Relaxed structures: MgAu2PbSn2

In MgAu2PbSn2, one Pb atom in 4 was replaced by Cd, In or Bi. All runs used one cell of 24 atoms, in which the atoms and the lattice relaxed.

Cd substituting for Pb in MgAu2PbSn2 (R3m), 1 in 4, relaxed in PBEsol:
{"group": "R3m", "cell": {"a": 9.228, "c": 23.256}, "sites": [["Au", "3a", 0, 0, 0.3845], ["Au", "3a", 0, 0, 0.873], ["Au", "9b", 0, 0.5, 0.8712], ["Au", "9b", 0.1706, 0.3412, 0.7127], ["Cd", "3a", 0, 0, 0.9961], ["Mg", "3a", 0, 0, 0.5023], ["Mg", "9b", 0.0021, 0.5011, 0.4997], ["Pb", "9b", 0.0025, 0.5012, 0.9977], ["Sn", "3a", 0, 0, 0.2431], ["Sn", "3a", 0, 0, 0.7542], ["Sn", "9b", 0.0055, 0.5028, 0.754], ["Sn", "9b", 0.1689, 0.3379, 0.5803]]}

In substituting for Pb in MgAu2PbSn2 (R3m), 1 in 4, relaxed in PBEsol:
{"group": "R3m", "cell": {"a": 9.244, "c": 23.291}, "sites": [["Au", "3a", 0, 0, 0.3829], ["Au", "3a", 0, 0, 0.8734], ["Au", "9b", 0.0012, 0.5006, 0.8712], ["Au", "9b", 0.1715, 0.3429, 0.7132], ["In", "3a", 0, 0, 0.9967], ["Mg", "3a", 0, 0, 0.5014], ["Mg", "9b", 0.0014, 0.5007, 0.4999], ["Pb", "9b", 0.1667, 0.3335, 0.3311], ["Sn", "3a", 0, 0, 0.2442], ["Sn", "3a", 0, 0, 0.7547], ["Sn", "9b", 0.0014, 0.5007, 0.7545], ["Sn", "9b", 0.1676, 0.3352, 0.579]]}

Bi substituting for Pb in MgAu2PbSn2 (R3m), 1 in 4, relaxed in PBEsol:
{"group": "R3m", "cell": {"a": 9.209, "c": 23.774}, "sites": [["Au", "3a", 0, 0, 0.3834], ["Au", "3a", 0, 0, 0.8698], ["Au", "9b", 0.0004, 0.5002, 0.8708], ["Au", "9b", 0.1676, 0.3351, 0.717], ["Bi", "3a", 0, 0, 0.9955], ["Mg", "3a", 0, 0, 0.5], ["Mg", "9b", 0.1671, 0.3342, 0.8333], ["Pb", "9b", 0.1667, 0.3334, 0.3299], ["Sn", "3a", 0, 0, 0.2444], ["Sn", "3a", 0, 0, 0.7548], ["Sn", "9b", 0.0008, 0.5004, 0.2437], ["Sn", "9b", 0.167, 0.334, 0.0893]]}
